Relaxed structures: Sc3MoN4

In Sc3MoN4, every Mo atom was replaced by Cr or W. Each began in the structure of Sc3MoN4, and the atoms and the lattice relaxed within its symmetry.

Sc3MoN4 (P2/c), relaxed in PBEsol (VASP):
{"group": "P2/c", "cell": {"a": 5.418, "b": 6.229, "c": 5.333, "beta": 109.24}, "sites": [["Mo", "2f", 0.5, 0.1088, 0.75], ["N", "4g", 0.2508, 0.1273, 0.0006], ["N", "4g", 0.255, 0.3696, 0.5011], ["Sc", "2e", 0, 0.1259, 0.25], ["Sc", "2e", 0, 0.3721, 0.75], ["Sc", "2f", 0.5, 0.3775, 0.25]]}

Sc3CrN4 (P2/c), spin-polarized, not the ground state, relaxed in PBEsol (VASP):
{"group": "P2/c", "cell": {"a": 5.329, "b": 6.179, "c": 5.37, "beta": 109.57}, "sites": [["Cr", "2f", 0.5, 0.1274, 0.75], ["N", "4g", 0.2539, 0.3702, 0.5054], ["N", "4g", 0.2637, 0.1162, 0.9996], ["Sc", "2e", 0, 0.1227, 0.25], ["Sc", "2e", 0, 0.3723, 0.75], ["Sc", "2f", 0.5, 0.3699, 0.25]]}

Sc3WN4 (P2/c), unstable to distortion according to a learned potential, relaxed in PBEsol (VASP):
{"group": "P2/c", "cell": {"a": 5.416, "b": 6.221, "c": 5.34, "beta": 109.29}, "sites": [["N", "4g", 0.2519, 0.1267, 0.0008], ["N", "4g", 0.257, 0.3681, 0.503], ["Sc", "2e", 0, 0.1254, 0.25], ["Sc", "2e", 0, 0.372, 0.75], ["Sc", "2f", 0.5, 0.3773, 0.25], ["W", "2f", 0.5, 0.1114, 0.75]]}

Sc3CrN4 (P2/c), held on the lattice of Sc3MoN4, spin-polarized, relaxed in r2SCAN (VASP):
{"group": "P2/c", "cell": {"a": 5.465, "b": 6.29, "c": 5.371, "beta": 109.15}, "sites": [["Cr", "2f", 0.5, 0.1259, 0.75], ["N", "4g", 0.252, 0.3715, 0.5037], ["N", "4g", 0.2602, 0.1183, 0.999], ["Sc", "2e", 0, 0.1227, 0.25], ["Sc", "2e", 0, 0.3729, 0.75], ["Sc", "2f", 0.5, 0.3693, 0.25]]}

Sc3CrN4 (P2/c), held on the lattice of Sc3MoN4, spin-polarized, relaxed in PBEsol (VASP):
{"group": "P2/c", "cell": {"a": 5.418, "b": 6.229, "c": 5.333, "beta": 109.24}, "sites": [["Cr", "2f", 0.5, 0.1271, 0.75], ["N", "4g", 0.2534, 0.3703, 0.505], ["N", "4g", 0.2634, 0.1163, 0.9993], ["Sc", "2e", 0, 0.1229, 0.25], ["Sc", "2e", 0, 0.3729, 0.75], ["Sc", "2f", 0.5, 0.369, 0.25]]}
